Relaxed structures: Ti3Nb3Al2C4

One point defect at a time was put into Ti3Nb3Al2C4: C vacancy (next to 6 Nb); Ti-on-Al antisite. The perfect cell has 48 atoms. Its lattice was held, and the atoms relaxed.

A neutral C vacancy (next to 6 Nb) in Ti3Nb3Al2C4 (P-3m1), 48-atom cell, relaxed in PBE (VASP):
{"group": "P3m1", "cell": {"a": 6.209, "c": 18.931}, "sites": [["Al", "1c", "2/3", "1/3", 0.2546], ["Al", "1c", "2/3", "1/3", 0.7468], ["Al", "3d", 0.166, 0.3321, 0.2547], ["Al", "3d", 0.1682, 0.3364, 0.7454], ["C", "1a", 0, 0, 0.5685], ["C", "1b", "1/3", "2/3", 0.0688], ["C", "1b", "1/3", "2/3", 0.4319], ["C", "3d", 0.3334, 0.1667, 0.4319], ["C", "3d", 0.3338, 0.1669, 0.0702], ["C", "3d", 0.5001, 0.0002, 0.5681], ["C", "3d", 0.5003, 0.0007, 0.9295], ["Nb", "1a", 0, 0, 0.1327], ["Nb", "1b", "1/3", "2/3", 0.8674], ["Nb", "1c", "2/3", "1/3", 0.9989], ["Nb", "3d", 0, 0.5, 0.1343], ["Nb", "3d", 0.1702, 0.3404, 0.0016], ["Nb", "3d", 0.3315, 0.1657, 0.8648], ["Ti", "1a", 0, 0, 0.3753], ["Ti", "1b", "1/3", "2/3", 0.6244], ["Ti", "1c", "2/3", "1/3", 0.4999], ["Ti", "3d", 0.0001, 0.5, 0.3752], ["Ti", "3d", 0.1667, 0.3333, 0.4999], ["Ti", "3d", 0.3339, 0.167, 0.6247]]}

A neutral Ti-on-Al antisite in Ti3Nb3Al2C4 (P-3m1), 48-atom cell, relaxed in PBE (VASP):
{"group": "P3m1", "cell": {"a": 6.209, "c": 18.931}, "sites": [["Al", "1a", 0, 0, 0.255], ["Al", "3d", 0.0043, 0.5022, 0.7451], ["Al", "3d", 0.5001, 0.0002, 0.2552], ["C", "1b", "1/3", "2/3", 0.5667], ["C", "1b", "1/3", "2/3", 0.9312], ["C", "1c", "2/3", "1/3", 0.0713], ["C", "1c", "2/3", "1/3", 0.431], ["C", "3d", 0.1666, 0.3333, 0.431], ["C", "3d", 0.1667, 0.3333, 0.0714], ["C", "3d", 0.3339, 0.167, 0.5666], ["C", "3d", 0.3346, 0.1673, 0.9305], ["Nb", "1a", 0, 0, 0.0009], ["Nb", "1b", "1/3", "2/3", 0.1354], ["Nb", "1c", "2/3", "1/3", 0.8649], ["Nb", "3d", 0.1674, 0.3348, 0.8663], ["Nb", "3d", 0.3333, 0.1667, 0.1353], ["Nb", "3d", 0.5004, 0.0007, 0.0014], ["Ti", "1a", 0, 0, 0.4984], ["Ti", "1a", 0, 0, 0.7492], ["Ti", "1b", "1/3", "2/3", 0.3746], ["Ti", "1c", "2/3", "1/3", 0.6249], ["Ti", "3d", 0.1663, 0.3326, 0.6228], ["Ti", "3d", 0.3334, 0.1667, 0.3744], ["Ti", "3d", 0.5005, 0.0009, 0.499]]}
